Monoclinic Sc2Pd4ZnIn from first principles

Sc2Pd4ZnIn was modelled from Sc2Pd4ZnIn (R-3m) by rearranging the Zn and In atoms into a pattern of space group C2.

VASP relaxed the cell in r2SCAN, with PBE PAW potentials (Sc_sv, Zn, Pd, In_d), a 450 eV cutoff, Gaussian smearing of 0.1 eV. A copy was also relaxed with PBEsol (VASP).

Computing times, on virtual CPUs of a shared Intel Xeon server
Method | k-points | One run
r2SCAN (VASP) | 5×5×4 | 7.1 min on 16 CPUs
PBEsol (VASP) | 5×5×4 | 3.5 min on 12 CPUs
One run is the wall time to compute the 24-atom cell from scratch, at fixed geometry with those k-points, plus any analysis of its bands, orbitals and charges, which differs between methods.

The density of states is a broadened average over interpolated bands, and can be 20% or more from the value at the Fermi level itself. The k-mesh alone can make changes of about 3% in the density of states, so its trend here is hardly resolved.

data_Sc2Pd4ZnIn
_symmetry_space_group_name_H-M 'C2'
_symmetry_Int_Tables_number 5
_cell_length_a 7.892
_cell_length_b 13.623
_cell_length_c 7.912
_cell_angle_alpha 90
_cell_angle_beta 109.66
_cell_angle_gamma 90
loop_
_atom_site_label
_atom_site_fract_x
_atom_site_fract_y
_atom_site_fract_z
Sc1 0.2495 0.1664 0.7465
Sc2 0.2515 0.4988 0.7447
Sc3 0.2521 0.3299 0.2463
Zn1 0 0.9999 0.5
Zn2 0 0.3339 0.5
In1 0 0.6635 0.5
Pd1 0.3796 0.1565 0.1182
Pd2 0.3668 0.4985 0.1296
Pd3 0.1184 0.3368 0.8654
Pd4 0.1283 0.4943 0.3702
Pd5 0.3685 0.3367 0.6143
Pd6 0.1184 0.1667 0.3803
Zn3 0 0.495 0
In2 0 0.8321 0
In3 0 0.1653 0

Property | Method and value
Formation energy (eV/atom) | r2SCAN gives −0.838, PBEsol gives −0.805
Volume per atom (Å³) | r2SCAN gives 16.69, PBEsol gives 16.28
Density of states within 0.4 eV of E_F (states/eV per atom) | r2SCAN gives 0.52, PBEsol gives 0.55

It has no band gap in r2SCAN. r2SCAN in the program GPAW has no result, as it didn't converge within the allowed steps.

At 0 K, the machine-learned potential PET-OMAD-S finds no imaginary vibration at the zone centre.